Relaxed structures: Ti6O7

In Ti6O7, one O atom in 14 (site 3 of 4) was replaced by N or Se. All runs used one cell of 26 atoms, in which the atoms and the lattice relaxed.

Ti6O7 (C2/m), relaxed in r2SCAN:
{"group": "C2/m", "cell": {"a": 9.878, "b": 5.817, "c": 5.065, "beta": 107.97}, "sites": [["O", "2a", 0, 0, 0], ["O", "4e", 0.25, 0.25, 0], ["O", "4h", 0, 0.2704, 0.5], ["O", "4i", 0.2475, 0.5, 0.5011], ["Ti", "4i", 0.1299, 0.5, 0.7758], ["Ti", "8j", 0.1199, 0.2456, 0.2465]]}

Ti6O7 (C2/m), relaxed in PBEsol:
{"group": "C2/m", "cell": {"a": 9.819, "b": 5.789, "c": 5.035, "beta": 108.22}, "sites": [["O", "2a", 0, 0, 0], ["O", "4e", 0.25, 0.25, 0], ["O", "4h", 0, 0.2688, 0.5], ["O", "4i", 0.2487, 0.5, 0.4956], ["Ti", "4i", 0.1326, 0.5, 0.7733], ["Ti", "8j", 0.1208, 0.244, 0.2494]]}

Ti6O7 (C2/m), relaxed in r2SCAN+D3(BJ)-ATM:
{"group": "C2/m", "cell": {"a": 9.851, "b": 5.801, "c": 5.052, "beta": 107.91}, "sites": [["O", "2a", 0, 0, 0], ["O", "4e", 0.25, 0.25, 0], ["O", "4h", 0, 0.2696, 0.5], ["O", "4i", 0.2476, 0.5, 0.5005], ["Ti", "4i", 0.1294, 0.5, 0.7755], ["Ti", "8j", 0.1201, 0.2455, 0.2464]]}

Ti6O7 (C2/m), relaxed in HSE06:
{"group": "C2/m", "cell": {"a": 9.8, "b": 5.78, "c": 5.061, "beta": 107.84}, "sites": [["O", "2a", 0, 0, 0], ["O", "4e", 0.25, 0.25, 0], ["O", "4h", 0, 0.2707, 0.5], ["O", "4i", 0.248, 0.5, 0.5019], ["Ti", "4i", 0.1296, 0.5, 0.7748], ["Ti", "8j", 0.12, 0.2453, 0.2446]]}

N substituting for O (site 3 of 4) in Ti6O7 (C2/m), 1 in 14, relaxed in r2SCAN:
26
Lattice="0 -5.8939 0 -3.4267 -2.9469 -4.8068 6.4745 2.9469 -4.6925" pbc="T T T"
Ti 3.879 -4.473 -8.329
Ti 3.877 -1.426 -8.329
O -0.121 -2.95 -7.162
O -0.206 -5.885 -7.139
O 2.286 -4.27 -7.124
O 4.693 -2.95 -7.087
O 2.286 -1.623 -7.124
Ti -1.838 -5.918 -5.874
Ti 0.692 -4.473 -5.92
Ti 0.695 -1.426 -5.92
Ti 3.095 -2.946 -5.757
O -0.961 -4.411 -4.797
O -0.942 -1.465 -4.759
O 1.539 -0.004 -4.753
O 6.459 -2.951 -4.689
O 4.003 -1.476 -4.722
O 3.996 1.471 -4.72
Ti -0.065 -2.971 -3.682
Ti 4.904 0.001 -3.685
Ti 2.358 -1.42 -3.556
Ti 2.342 -4.477 -3.504
N 0.762 -4.271 -2.375
O -1.697 -2.938 -2.418
O 0.762 -1.579 -2.375
Ti -0.818 -4.477 -1.245
Ti -0.834 -1.42 -1.193

N substituting for O (site 3 of 4) in Ti6O7 (C2/m), 1 in 14, relaxed in PBEsol:
26
Lattice="0 -5.8335 0 -3.3649 -2.9168 -4.7579 6.4802 2.9168 -4.7321" pbc="T T T"
Ti 3.927 -4.425 -8.317
Ti 3.928 -1.413 -8.315
O 2.337 -4.247 -7.117
O -0.09 -2.919 -7.106
O 4.763 -2.919 -7.129
O 2.337 -1.591 -7.117
O 4.787 0.007 -7.094
Ti -1.723 -5.856 -5.86
Ti 0.746 -4.425 -5.918
Ti 0.745 -1.413 -5.92
Ti 3.193 -2.921 -5.793
O -0.914 -4.366 -4.77
O 6.466 -2.92 -4.728
O 4.016 -1.464 -4.737
O -0.893 -1.449 -4.733
O 1.572 -0.003 -4.749
O 4.022 1.453 -4.74
Ti 4.845 -0.004 -3.684
Ti -0.085 -2.94 -3.642
Ti 2.35 -4.419 -3.507
Ti 2.367 -1.407 -3.545
N 0.779 -4.255 -2.372
O 3.251 -2.91 -2.383
O 0.779 -1.538 -2.372
Ti -0.793 -4.419 -1.238
Ti -0.81 -1.407 -1.2

N substituting for O (site 3 of 4) in Ti6O7 (C2/m), 1 in 14, relaxed in r2SCAN+D3(BJ)-ATM:
26
Lattice="0 -5.8805 0 -3.417 -2.9403 -4.7918 6.4622 2.9403 -4.682" pbc="T T T"
Ti 3.873 -4.461 -8.305
Ti 3.872 -1.423 -8.305
O 2.284 -4.265 -7.105
O -0.118 -2.943 -7.138
O 4.686 -2.943 -7.073
O 2.284 -1.615 -7.105
Ti -1.831 -5.905 -5.856
Ti 0.694 -4.461 -5.906
Ti 0.696 -1.423 -5.905
Ti 3.088 -2.939 -5.741
O -0.957 -4.401 -4.784
O 6.447 -2.944 -4.679
O -0.937 -1.461 -4.744
O 3.995 -1.473 -4.71
O 1.538 -0.004 -4.74
O 3.989 1.468 -4.709
Ti -0.064 -2.964 -3.673
Ti 4.896 0.001 -3.678
Ti 2.337 -4.467 -3.496
Ti 2.354 -1.418 -3.546
N 0.761 -4.266 -2.368
O -1.693 -2.931 -2.405
O 0.761 -1.572 -2.368
O 3.216 -2.931 -2.332
Ti -0.815 -4.467 -1.241
Ti -0.831 -1.418 -1.191

Se substituting for O (site 3 of 4) in Ti6O7 (C2/m), 1 in 14, relaxed in r2SCAN:
26
Lattice="0 -5.8191 0 -3.4049 -2.9096 -4.8155 6.8428 2.9096 -4.9916" pbc="T T T"
O 3.338 -5.812 -9.71
Ti 4.185 -4.347 -8.606
Ti 4.211 -1.406 -8.614
O 2.578 -4.224 -7.355
O 0.177 -2.905 -7.369
O 2.578 -1.566 -7.355
O 0 -5.781 -7.295
O 4.979 -2.905 -7.341
Ti 0.971 -4.347 -6.105
Ti 5.819 -1.46 -6.071
Ti 0.946 -1.406 -6.096
Ti 3.409 -2.889 -6.038
Ti -1.604 -5.761 -5.907
O 1.819 0.008 -5.001
O 4.358 1.472 -5.004
O -0.859 -4.275 -4.91
O 4.203 -1.437 -4.892
O -0.827 -7.184 -4.809
Ti 5.153 0.021 -3.857
Ti 2.742 -4.37 -3.824
Ti -0.082 -2.851 -3.812
Ti 2.512 -1.44 -3.727
Se 0.859 -4.769 -2.452
O 0.859 -1.706 -2.452
O -1.686 -2.871 -2.424
Ti -0.793 -1.44 -1.177

Se substituting for O (site 3 of 4) in Ti6O7 (C2/m), 1 in 14, relaxed in PBEsol:
26
Lattice="0 -5.7963 0 -3.3772 -2.8982 -4.7843 6.774 2.8982 -4.9501" pbc="T T T"
O 3.297 -5.791 -9.642
Ti 4.15 -4.349 -8.537
Ti 4.176 -1.388 -8.537
O 2.548 -4.217 -7.301
O 0.148 -2.894 -7.29
O 4.947 -2.894 -7.311
O 2.548 -1.553 -7.301
O 5.081 0.04 -7.336
Ti 0.945 -4.349 -6.065
Ti 0.919 -1.388 -6.065
Ti 3.393 -2.878 -6.001
Ti 5.751 -1.461 -6.039
Ti -1.578 -5.742 -5.888
O 1.798 0.006 -4.96
O 4.315 1.466 -4.967
O -0.859 -4.268 -4.868
O 4.157 -1.432 -4.85
O -0.82 -7.166 -4.783
Ti 2.721 -4.36 -3.778
Ti -0.101 -2.844 -3.764
Ti 5.08 0.02 -3.816
Ti 2.491 -1.414 -3.679
O 3.392 -2.858 -2.481
Se 0.849 -4.758 -2.434
O 0.849 -1.667 -2.434
Ti -0.793 -1.414 -1.188

Se substituting for O (site 3 of 4) in Ti6O7 (C2/m), 1 in 14, relaxed in r2SCAN+D3(BJ)-ATM:
26
Lattice="0 -5.802 0 -3.396 -2.901 -4.8056 6.8192 2.901 -4.9773" pbc="T T T"
O 3.324 -5.795 -9.686
Ti 4.171 -4.334 -8.585
Ti 4.197 -1.402 -8.593
O -0.001 -5.764 -7.28
O 2.567 -4.215 -7.337
O 0.171 -2.896 -7.35
O 4.964 -2.896 -7.325
O 2.567 -1.556 -7.337
Ti 0.964 -4.334 -6.089
Ti 5.799 -1.453 -6.054
Ti 0.938 -1.402 -6.081
Ti 3.394 -2.879 -6.023
Ti -1.604 -5.748 -5.897
O 1.811 0.007 -4.989
O 4.344 1.469 -4.992
O -0.859 -4.263 -4.9
O 4.187 -1.432 -4.877
O -0.825 -7.164 -4.797
Ti 2.732 -4.354 -3.815
Ti -0.08 -2.847 -3.8
Ti 5.137 0.022 -3.846
Ti 2.5 -1.434 -3.716
Se 0.856 -4.762 -2.446
O -1.683 -2.863 -2.417
O 0.856 -1.697 -2.446
Ti -0.789 -1.434 -1.175

Se substituting for O (site 3 of 4) in Ti6O7 (C2/m), 1 in 14, relaxed in HSE06:
26
Lattice="0 -5.7806 0 -3.3712 -2.8903 -4.8242 6.772 2.8903 -4.9985" pbc="T T T"
O 3.306 -5.766 -9.725
Ti 4.149 -4.318 -8.622
Ti 4.172 -1.399 -8.643
O 2.551 -4.2 -7.367
O 0.17 -2.885 -7.382
O 4.932 -2.885 -7.352
O 2.551 -1.555 -7.367
O 0 -5.742 -7.303
Ti 0.952 -4.318 -6.112
Ti 3.368 -2.87 -6.053
Ti 5.757 -1.456 -6.075
Ti 0.929 -1.399 -6.091
Ti -1.594 -5.728 -5.92
O 1.796 0.014 -5.009
O 4.318 1.462 -5.015
O -0.844 -4.248 -4.92
O 4.155 -1.428 -4.895
O -0.827 -7.139 -4.815
Ti 5.104 0.02 -3.856
Ti 2.715 -4.346 -3.834
Ti -0.077 -2.838 -3.816
Ti 2.487 -1.415 -3.739
Se 0.85 -4.745 -2.456
O 0.85 -1.697 -2.456
O -1.671 -2.852 -2.432
Ti -0.787 -1.415 -1.172
